Relaxed structures: Fe

One point defect at a time was put into pure Fe: Fe vacancy; N interstitial. The perfect cell has 32 atoms. Its lattice was held, and the atoms relaxed.

A neutral N interstitial in Fe (Im-3m), 32-atom cell, spin-polarized, relaxed in PBEsol:
{"group": "I4/mmm", "cell": {"a": 7.886, "c": 11.152}, "sites": [["Fe", "4e", 0, 0, 0.1209], ["Fe", "4e", 0, 0, 0.3454], ["Fe", "8g", 0, 0.5, 0.1232], ["Fe", "8i", 0, 0.2514, 0], ["Fe", "8j", 0, 0.245, 0.5], ["Fe", "16m", 0.2498, 0.2498, 0.1259], ["Fe", "16n", 0, 0.2548, 0.2465], ["N", "2b", 0, 0, 0.5]]}
